Relaxed structures: LuTaO4

Superlattices of LuTaO4 and LaTaO4 were built with (001) interfaces. Each has n planes of Lu and then n of La, and n was varied. Indices refer to the conventional cell of the ordered crystal (C2/c). Each stands free: its atoms and lattice relaxed, so the two kinds of layer share one in-plane lattice. The two pure crystals are given unstrained, in the same structure.

LaLuTa2O8 (C2), 1 + 1 superlattice, relaxed in PBE (VASP):
{"group": "C2", "cell": {"a": 7.103, "b": 11.212, "c": 5.124, "beta": 130.07}, "sites": [["La", "2b", 0, 0.3675, 0.5], ["Lu", "2a", 0, 0.633, 0], ["O", "4c", 0.1388, 0.7896, 0.3897], ["O", "4c", 0.1692, 0.2036, 0.9285], ["O", "4c", 0.2373, 0.0352, 0.4645], ["O", "4c", 0.2427, 0.971, 0.9526], ["Ta", "2a", 0, 0.0996, 0], ["Ta", "2b", 0, 0.9009, 0.5]]}

LaTaO4 (C2/c), relaxed in PBE (VASP):
{"group": "C2/c", "cell": {"a": 7.285, "b": 11.573, "c": 5.19, "beta": 129.48}, "sites": [["La", "4e", 0, 0.3674, 0.25], ["O", "8f", 0.1488, 0.203, 0.6611], ["O", "8f", 0.2324, 0.0319, 0.1975], ["Ta", "4e", 0, 0.0969, 0.75]]}
